Relaxed structures: HgGeSe

Films of HgGeSe with (010) faces were cut to different thicknesses. Each has the bulk's composition, and bare surfaces. Indices refer to the conventional cell of the ordered crystal (P21/m). On the tetragonal axes of the simpler crystal in which Ge and Se aren't told apart, (010) is of the type {100}. The in-plane lattice was held at the bulk's, and all atoms relaxed.

HgGeSe (P21/m), relaxed in r2SCAN (doubtful: it relaxed to a cell whose proportions differ from the given one's by over 8%):
{"group": "P2_1/m", "cell": {"a": 4.188, "b": 3.903, "c": 9.667, "beta": 90.64}, "sites": [["Ge", "2e", 0.3116, 0.75, 0.8669], ["Hg", "2e", 0.2466, 0.75, 0.5667], ["Se", "2e", 0.2745, 0.75, 0.1383]]}

The (010) surface of HgGeSe (P21/m), 4.0 Å film, relaxed in PBEsol:
6
Lattice="8.9359 0.0022 0 -0.012 3.9533 0 0 0 14.976" pbc="T T F"
Hg 4.826 0.99 6.392
Ge 7.726 0.988 6.554
Se 1.501 0.992 6.793
Se 7.423 2.963 8.183
Ge 1.198 2.968 8.422
Hg 4.098 2.965 8.584

The (010) surface of HgGeSe (P21/m), 4.0 Å film, relaxed in r2SCAN:
6
Lattice="9.6677 0.0749 0 0.0191 4.19 0 0 0 14.976" pbc="T T F"
Hg 5.485 1.085 6.479
Ge 8.609 1.126 6.487
Se 1.473 1.042 6.961
Se 8.213 3.223 8.015
Ge 1.078 3.139 8.489
Hg 4.201 3.18 8.497

The (010) surface of HgGeSe (P21/m), 5.9 Å film, relaxed in PBEsol:
9
Lattice="8.9359 0.0022 0 -0.012 3.9533 0 0 0 16.952" pbc="T T F"
Hg 4.742 0.999 6.234
Se 1.259 0.983 6.588
Ge 7.851 0.978 6.666
Ge 1.338 2.961 8.476
Hg 4.137 2.973 8.476
Se 7.451 2.954 8.476
Ge 7.851 0.978 10.286
Se 1.259 0.983 10.364
Hg 4.742 0.999 10.718

The (010) surface of HgGeSe (P21/m), 5.9 Å film, relaxed in r2SCAN:
9
Lattice="9.6677 0.0749 0 0.0191 4.19 0 0 0 16.952" pbc="T T F"
Hg 5.325 0.965 6.52
Se 1.258 1.161 6.597
Ge 8.604 1.227 6.699
Ge 1.321 3.012 8.476
Hg 4.136 3.082 8.476
Se 8.245 3.225 8.476
Ge 8.604 1.227 10.253
Hg 5.325 0.965 10.432
Se 1.258 1.161 10.355

The (010) surface of HgGeSe (P21/m), 7.9 Å film, relaxed in PBEsol:
12
Lattice="8.9359 0.0022 0 -0.012 3.9533 0 0 0 18.928" pbc="T T F"
Hg 5.006 0.99 6.164
Se 1.598 0.992 6.604
Ge 7.942 0.987 6.609
Se 7.615 2.963 8.246
Ge 1.477 2.968 8.277
Hg 4.319 2.965 8.329
Hg 4.605 0.99 10.599
Se 1.309 0.992 10.682
Ge 7.447 0.987 10.651
Ge 0.982 2.968 12.319
Se 7.326 2.963 12.324
Hg 3.918 2.965 12.764

The (010) surface of HgGeSe (P21/m), 7.9 Å film, relaxed in r2SCAN:
12
Lattice="9.6677 0.0749 0 0.0191 4.19 0 0 0 18.928" pbc="T T F"
Hg 5.576 1.089 6.607
Ge 8.697 1.128 6.572
Se 1.556 1.042 6.669
Se 8.398 3.226 8.145
Ge 1.383 3.14 8.26
Hg 4.249 3.188 8.509
Hg 5.438 1.077 10.419
Ge 8.304 1.125 10.668
Se 1.288 1.039 10.783
Hg 4.111 3.176 12.321
Se 8.131 3.223 12.259
Ge 0.99 3.137 12.356

The (010) surface of HgGeSe (P21/m), 9.9 Å film, relaxed in PBEsol:
15
Lattice="8.9359 0.0022 0 -0.012 3.9533 0 0 0 20.904" pbc="T T F"
Hg 4.79 0.996 6.08
Se 1.303 0.988 6.59
Ge 7.807 0.982 6.665
Hg 4.127 2.967 8.283
Ge 1.329 2.964 8.373
Se 7.46 2.958 8.395
Se 1.236 0.988 10.452
Hg 4.775 0.994 10.452
Ge 7.759 0.982 10.452
Ge 1.329 2.964 12.531
Se 7.46 2.958 12.509
Hg 4.127 2.967 12.621
Ge 7.807 0.982 14.239
Se 1.303 0.988 14.314
Hg 4.79 0.996 14.824

The (010) surface of HgGeSe (P21/m), 9.9 Å film, relaxed in r2SCAN:
15
Lattice="9.6677 0.0749 0 0.0191 4.19 0 0 0 20.904" pbc="T T F"
Se 1.322 0.938 6.623
Hg 5.362 1.185 6.601
Ge 8.592 1.06 6.663
Se 8.252 3.28 8.35
Ge 1.33 3.294 8.38
Hg 4.156 3.278 8.577
Ge 8.449 0.714 10.452
Se 1.198 0.833 10.452
Hg 5.46 1.202 10.452
Hg 4.156 3.278 12.327
Ge 1.33 3.294 12.524
Se 8.252 3.28 12.555
Ge 8.592 1.06 14.241
Se 1.322 0.938 14.281
Hg 5.362 1.185 14.303
